V2CrTa3C6 (P-6)

V2CrTa3C6 was built from VTaC2 (P-6; itself made from TaN by substitution) by replacing 33.3% of the V by Cr in an ordered pattern.

Method
The geometry is from PBE (GPAW, 550 eV cutoff) under symmetry constraints. Values from the machine-learned potential PET-OMat-S and r2SCAN+rVV10 (VASP) follow a separate relaxation.

Computing times, on virtual CPUs of a shared server
Method | k-points | One run
PBE (GPAW) | 7×7×6 | 2.1 min on 6 CPUs
r2SCAN+rVV10 (VASP) | 7×7×6 | not given
PET-OMat-S | n/a | under 1 s on 1 CPU
One run is the wall time to compute the 12-atom cell from scratch, at fixed geometry with those k-points, plus any analysis of its bands, orbitals and charges, which differs between methods.

The density of states is a broadened average over interpolated bands, and can be 20% or more from the value at the Fermi level itself. The properties listed below are for a state with no moment on Cr. The formation energy's elemental references include diamond-cubic C.

Structure
The crystal is hexagonal (P-6). Its primitive cell in extended XYZ format, in Å:
12
Lattice="0 -4.4425 2.5649 0 4.4425 2.5649 -5.7848 0 0" pbc="T T T"
C 0 -1.618 1.009
C 0 -0.064 3.224
C 0 -2.76 3.462
C -2.892 -1.815 1.119
C -2.892 -0.061 2.998
C -2.892 -2.566 3.578
Cr 0 0 0
V -1.433 -1.481 2.565
V -4.352 -1.481 2.565
Ta -1.436 1.481 2.565
Ta -2.892 0 0
Ta -4.349 1.481 2.565

Properties
Formation energy (eV/atom): PBE gives 0.006, PET-OMat-S gives −0.026, r2SCAN+rVV10 gives −0.035
Volume per atom (Å³): PBE gives 10.99, PET-OMat-S gives 10.89, r2SCAN+rVV10 gives 10.83
Bulk modulus (GPa): PET-OMat-S gives 267
Density of states within 0.4 eV of E_F (states/eV per atom): PBE gives 0.53, r2SCAN+rVV10 gives 0.47

It has no band gap in PBE, and the states at the Fermi level are mainly V d, Ta d and Cr d.

Stability
At 0 K, PET-OMat-S finds no imaginary vibration in a supercell of 48 atoms. Its PBE energy of mixing from VTaC2 and CrTaC2 in the P-6 structure is −21 meV/atom.